Relaxed structures: HfS3

The amount of In in HfS3 was varied, by putting it in place of one S atom (site 1 of 3) in cells of 32, 16 and 8 atoms. In each cell the atoms and the lattice relaxed.

In substituting for S (site 1 of 3) in HfS3 (P21/m), 4.17% In, spin-polarized, relaxed in r2SCAN+rVV10 (our DFT code):
32
Lattice="5.0554 7.1546 0.1333 5.0554 -7.1546 0.1333 -4.1511 0 -9.3888" pbc="T T T"
S -2.222 0.909 -7.686
S 0.621 -2.681 -7.611
S 2.834 -2.698 -7.553
S 0.608 0.921 -7.576
S 0.608 4.445 -7.576
S 2.865 0.885 -7.49
S 5.677 0.893 -7.477
S 2.865 4.481 -7.49
Hf 1.69 -4.472 -6.078
Hf 1.692 -0.93 -6.07
Hf 1.705 2.683 -6.009
Hf 6.748 -0.858 -5.936
S -0.859 -0.803 -5.195
S 4.197 -0.986 -5.062
S 4.21 2.683 -5.08
S 4.199 -4.472 -4.98
S 1.66 0.852 -4.181
S 1.66 4.514 -4.181
S 1.642 -2.729 -4.123
S 6.697 0.941 -3.99
Hf 4.128 0.826 -3.299
Hf 4.128 4.54 -3.299
Hf 4.223 -6.234 -3.114
Hf 4.223 -2.709 -3.114
S 5.477 -4.472 -1.7
S 0.098 -1.025 -1.695
S 3.084 -0.891 -1.653
S 3.52 2.683 -1.742
S 5.153 -0.764 -1.562
S 8.139 -0.897 -1.52
S 3.349 -4.472 -1.428
In 5.794 2.683 -0.352

In substituting for S (site 1 of 3) in HfS3 (P21/m), 4.17% In, spin-polarized, relaxed in rVV10 (our DFT code):
32
Lattice="5.1143 7.2396 0.15 5.1143 -7.2396 0.15 -4.2274 0 -9.5036" pbc="T T T"
S -2.244 0.92 -7.784
S 0.618 -2.713 -7.702
S 2.87 -2.73 -7.635
S 0.595 0.921 -7.648
S 2.897 0.889 -7.568
S 5.732 0.903 -7.552
S 0.595 4.509 -7.648
S 2.897 4.54 -7.568
Hf 1.701 -4.525 -6.149
Hf 1.702 -0.946 -6.136
Hf 1.717 2.715 -6.077
Hf 6.816 -0.864 -5.986
S -0.883 -0.817 -5.249
S 4.231 -0.993 -5.099
S 4.25 2.715 -5.12
S 4.239 -4.525 -5.018
S 1.645 -2.765 -4.163
S 1.667 0.859 -4.225
S 1.667 4.571 -4.225
S 6.759 0.955 -4.013
Hf 4.157 0.838 -3.313
Hf 4.157 4.592 -3.313
Hf 4.264 -6.311 -3.133
Hf 4.264 -2.738 -3.133
S 3.494 2.715 -1.763
S 5.527 -4.525 -1.678
S 0.084 -1.043 -1.702
S 3.097 -0.91 -1.653
S 5.198 -0.766 -1.552
S 8.211 -0.9 -1.503
S 3.375 -4.525 -1.449
In 5.832 2.715 -0.351

In substituting for S (site 1 of 3) in HfS3 (P21/m), 8.33% In, relaxed in r2SCAN+rVV10 (our DFT code):
16
Lattice="-4.9543 -3.5691 -0.1325 4.9543 -3.5691 0.1325 -0.9406 -3.5691 10.5379" pbc="T T T"
S -0.475 -6.268 2.195
S -0.475 -2.654 2.195
S 1.964 -6.266 2.266
S 1.964 -2.656 2.266
Hf -4.244 -4.461 3.574
Hf 0.709 -4.461 3.632
S -1.784 -4.461 4.623
S 3.152 -4.461 4.722
S -4.292 -6.266 5.493
S 0.662 -6.225 5.626
Hf -1.83 -6.272 6.441
Hf 3.125 -6.219 6.573
S -2.907 -8.03 7.998
S -0.826 -8.03 8.096
S -2.053 -4.461 8.089
In -0.215 -4.461 10.514

In substituting for S (site 1 of 3) in HfS3 (P21/m), 8.33% In, relaxed in rVV10 (our DFT code):
16
Lattice="-5.0289 -3.6103 -0.1369 5.0289 -3.6103 0.1369 -0.9458 -3.6103 10.5589" pbc="T T T"
S -0.477 -6.338 2.179
S -0.477 -2.688 2.179
S 1.996 -6.337 2.251
S 1.996 -2.689 2.251
Hf -4.305 -4.513 3.568
Hf 0.722 -4.513 3.629
S -1.807 -4.513 4.636
S 3.203 -4.513 4.739
S -4.352 -6.342 5.517
S 0.677 -6.294 5.653
Hf -1.848 -6.344 6.471
Hf 3.181 -6.292 6.608
S -2.931 -8.123 8.052
S -0.818 -8.123 8.149
S -2.136 -4.513 8.13
In -0.194 -4.513 10.46

In substituting for S (site 1 of 3) in HfS3 (P21/m), 16.7% In, relaxed in r2SCAN+rVV10 (our DFT code):
8
Lattice="0 -3.5502 0 -5.0464 0 -0.319 0.6279 0 -9.9332" pbc="T T T"
S -2.325 -2.663 -8.251
S 0.192 -2.663 -8.092
Hf -3.679 -0.888 -6.92
S -1.216 -0.888 -5.817
S -3.807 -2.663 -4.897
Hf -1.329 -2.663 -4.027
S -1.438 -0.888 -2.304
In -4.072 -0.888 -0.7

In substituting for S (site 1 of 3) in HfS3 (P21/m), 16.7% In, relaxed in rVV10 (our DFT code):
8
Lattice="0 -3.6036 0 -5.1102 0 -0.3231 0.6361 0 -10.0653" pbc="T T T"
S -2.353 -2.703 -8.348
S 0.192 -2.703 -8.187
Hf -3.725 -0.901 -7.016
S -1.232 -0.901 -5.881
S -3.855 -2.703 -4.96
Hf -1.346 -2.703 -4.074
S -1.455 -0.901 -2.34
In -4.122 -0.901 -0.748

In substituting for S (site 1 of 3) in HfS3 (P21/m), 16.7% In, relaxed in LDA (GPAW):
8
Lattice="0 -3.4803 0 -4.9693 0 -0.3141 0.6144 0 -9.7193" pbc="T T T"
S -2.282 -2.61 -8.105
S 0.179 -2.61 -7.95
Hf -3.625 -0.87 -6.776
S -1.197 -0.87 -5.722
S -3.751 -2.61 -4.789
Hf -1.311 -2.61 -3.928
S -1.42 -0.87 -2.202
In -4.012 -0.87 -0.662
